Relaxed structures: CsMnBr3

Superlattices of CsMnBr3 and CsCdBr3 were built with (0001) interfaces. Each has n planes of Mn and then n of Cd, and n was varied. Indices refer to the conventional cell of the ordered crystal (P63/mmc). Each stands free: its atoms and lattice relaxed, so the two kinds of layer share one in-plane lattice. The two pure crystals are given unstrained, in the same structure.

CsMnBr3 (P63/mmc), spin-polarized, not the ground state, relaxed in HSE06 (our DFT code):
{"group": "P6_3/mmc", "cell": {"a": 7.779, "c": 6.607}, "sites": [["Br", "6h", 0.1585, 0.317, 0.75], ["Cs", "2c", "1/3", "2/3", 0.25], ["Mn", "2a", 0, 0, 0]]}

CsMnBr3 (P63/mmc), spin-polarized, not the ground state, relaxed in LDA+U (our DFT code):
{"group": "P6_3/mmc", "cell": {"a": 7.365, "c": 6.366}, "sites": [["Br", "6h", 0.1665, 0.3331, 0.75], ["Cs", "2c", "1/3", "2/3", 0.25], ["Mn", "2a", 0, 0, 0]]}

CsMnBr3 (P63/mmc), spin-polarized, not the ground state, relaxed in LDA (CP2K):
{"group": "P6_3/mmc", "cell": {"a": 7.37, "c": 6.291}, "sites": [["Br", "6h", 0.1651, 0.3301, 0.75], ["Cs", "2c", "1/3", "2/3", 0.25], ["Mn", "2a", 0, 0, 0]]}

Cs2MnCdBr6 (P-3m1), 1 + 1 superlattice, spin-polarized, relaxed in PBEsol (VASP):
{"group": "P-3m1", "cell": {"a": 7.584, "c": 6.549}, "sites": [["Br", "6i", 0.1646, 0.3291, 0.7394], ["Cd", "1a", 0, 0, 0], ["Cs", "2d", "1/3", "2/3", 0.2481], ["Mn", "1b", 0, 0, 0.5]]}

Cs2MnCdBr6 (P-3m1), 1 + 1 superlattice, spin-polarized, relaxed in r2SCAN (our DFT code):
{"group": "P-3m1", "cell": {"a": 7.722, "c": 6.64}, "sites": [["Br", "6i", 0.1629, 0.3258, 0.7414], ["Cd", "1a", 0, 0, 0], ["Cs", "2d", "1/3", "2/3", 0.2486], ["Mn", "1b", 0, 0, 0.5]]}

Cs2MnCdBr6 (P-3m1), 1 + 1 superlattice, spin-polarized, relaxed in LDA+U (our DFT code):
{"group": "P-3m1", "cell": {"a": 7.394, "c": 6.436}, "sites": [["Br", "6i", 0.1685, 0.3371, 0.743], ["Cd", "1a", 0, 0, 0], ["Cs", "2d", "1/3", "2/3", 0.2464], ["Mn", "1b", 0, 0, 0.5]]}

Cs2MnCdBr6 (P-3m1), 1 + 1 superlattice, spin-polarized, relaxed in SOGGA (VASP):
{"group": "P-3m1", "cell": {"a": 7.558, "c": 6.511}, "sites": [["Br", "6i", 0.1648, 0.3296, 0.7394], ["Cd", "1a", 0, 0, 0], ["Cs", "2d", "1/3", "2/3", 0.2479], ["Mn", "1b", 0, 0, 0.5]]}

Cs2MnCdBr6 (P-3m1), 1 + 1 superlattice, spin-polarized, relaxed in r2SCAN+rVV10 (our DFT code):
{"group": "P-3m1", "cell": {"a": 7.593, "c": 6.544}, "sites": [["Br", "6i", 0.1659, 0.3317, 0.7413], ["Cd", "1a", 0, 0, 0], ["Cs", "2d", "1/3", "2/3", 0.2459], ["Mn", "1b", 0, 0, 0.5]]}

Cs2MnCdBr6 (P-3m1), 1 + 1 superlattice, spin-polarized, relaxed in LDA (CP2K):
{"group": "P-3m1", "cell": {"a": 7.407, "c": 6.447}, "sites": [["Br", "6i", 0.1682, 0.3364, 0.7383], ["Cd", "1a", 0, 0, 0], ["Cs", "2d", "1/3", "2/3", 0.2418], ["Mn", "1b", 0, 0, 0.5]]}

Cs2MnCdBr6 (P-6m2), 2 + 2 superlattice, spin-polarized, not the ground state, relaxed in PBEsol (VASP):
{"group": "P-6m2", "cell": {"a": 7.587, "c": 13.111}, "sites": [["Br", "3j", 0.1675, 0.3351, 0], ["Br", "3k", 0.1609, 0.3218, 0.5], ["Br", "6n", 0.3291, 0.1645, 0.2583], ["Cd", "2g", 0, 0, 0.1275], ["Cs", "1e", "2/3", "1/3", 0], ["Cs", "1f", "2/3", "1/3", 0.5], ["Cs", "2h", "1/3", "2/3", 0.259], ["Mn", "2g", 0, 0, 0.3766]]}

Cs2MnCdBr6 (P-6m2), 2 + 2 superlattice, spin-polarized, not the ground state, relaxed in r2SCAN (our DFT code):
{"group": "P-6m2", "cell": {"a": 7.724, "c": 13.287}, "sites": [["Br", "3j", 0.1656, 0.3312, 0], ["Br", "3k", 0.1599, 0.3198, 0.5], ["Br", "6n", 0.3258, 0.1629, 0.2566], ["Cd", "2g", 0, 0, 0.1269], ["Cs", "1e", "2/3", "1/3", 0], ["Cs", "1f", "2/3", "1/3", 0.5], ["Cs", "2h", "1/3", "2/3", 0.2563], ["Mn", "2g", 0, 0, 0.3765]]}

Cs2MnCdBr6 (P-6m2), 2 + 2 superlattice, spin-polarized, not the ground state, relaxed in LDA+U (our DFT code):
{"group": "P-6m2", "cell": {"a": 7.395, "c": 12.883}, "sites": [["Br", "3j", 0.1708, 0.3416, 0], ["Br", "3k", 0.1658, 0.3317, 0.5], ["Br", "6n", 0.3371, 0.1686, 0.2551], ["Cd", "2g", 0, 0, 0.1262], ["Cs", "1e", "2/3", "1/3", 0], ["Cs", "1f", "2/3", "1/3", 0.5], ["Cs", "2h", "1/3", "2/3", 0.2549], ["Mn", "2g", 0, 0, 0.3756]]}

Cs2MnCdBr6 (P-6m2), 2 + 2 superlattice, spin-polarized, not the ground state, relaxed in SOGGA (VASP):
{"group": "P-6m2", "cell": {"a": 7.561, "c": 13.036}, "sites": [["Br", "3j", 0.1677, 0.3355, 0], ["Br", "3k", 0.1611, 0.3222, 0.5], ["Br", "6n", 0.3295, 0.1648, 0.2584], ["Cd", "2g", 0, 0, 0.1275], ["Cs", "1e", "2/3", "1/3", 0], ["Cs", "1f", "2/3", "1/3", 0.5], ["Cs", "2h", "1/3", "2/3", 0.2587], ["Mn", "2g", 0, 0, 0.3766]]}

Cs2MnCdBr6 (P-6m2), 2 + 2 superlattice, spin-polarized, not the ground state, relaxed in r2SCAN+rVV10 (our DFT code):
{"group": "P-6m2", "cell": {"a": 7.596, "c": 13.094}, "sites": [["Br", "3j", 0.1686, 0.3372, 0], ["Br", "3k", 0.1627, 0.3254, 0.5], ["Br", "6n", 0.3317, 0.1658, 0.2564], ["Cd", "2g", 0, 0, 0.1268], ["Cs", "1e", "2/3", "1/3", 0], ["Cs", "1f", "2/3", "1/3", 0.5], ["Cs", "2h", "1/3", "2/3", 0.255], ["Mn", "2g", 0, 0, 0.3763]]}

CsCdBr3 (P63/mmc), relaxed in HSE06 (our DFT code):
{"group": "P6_3/mmc", "cell": {"a": 7.843, "c": 6.853}, "sites": [["Br", "6h", 0.1622, 0.3244, 0.75], ["Cd", "2a", 0, 0, 0], ["Cs", "2c", "1/3", "2/3", 0.25]]}

CsCdBr3 (P63/mmc), relaxed in LDA+U (our DFT code):
{"group": "P6_3/mmc", "cell": {"a": 7.423, "c": 6.523}, "sites": [["Br", "6h", 0.1703, 0.3406, 0.75], ["Cd", "2a", 0, 0, 0], ["Cs", "2c", "1/3", "2/3", 0.25]]}

CsCdBr3 (P63/mmc), relaxed in SOGGA (VASP):
{"group": "P6_3/mmc", "cell": {"a": 7.605, "c": 6.674}, "sites": [["Br", "6h", 0.167, 0.3339, 0.75], ["Cd", "2a", 0, 0, 0], ["Cs", "2c", "1/3", "2/3", 0.25]]}

CsCdBr3 (P63/mmc), relaxed in r2SCAN+rVV10 (our DFT code):
{"group": "P6_3/mmc", "cell": {"a": 7.635, "c": 6.657}, "sites": [["Br", "6h", 0.1679, 0.3359, 0.75], ["Cd", "2a", 0, 0, 0], ["Cs", "2c", "1/3", "2/3", 0.25]]}

CsCdBr3 (P63/mmc), relaxed in LDA (CP2K):
{"group": "P6_3/mmc", "cell": {"a": 7.454, "c": 6.604}, "sites": [["Br", "6h", 0.1709, 0.3417, 0.75], ["Cd", "2a", 0, 0, 0], ["Cs", "2c", "1/3", "2/3", 0.25]]}
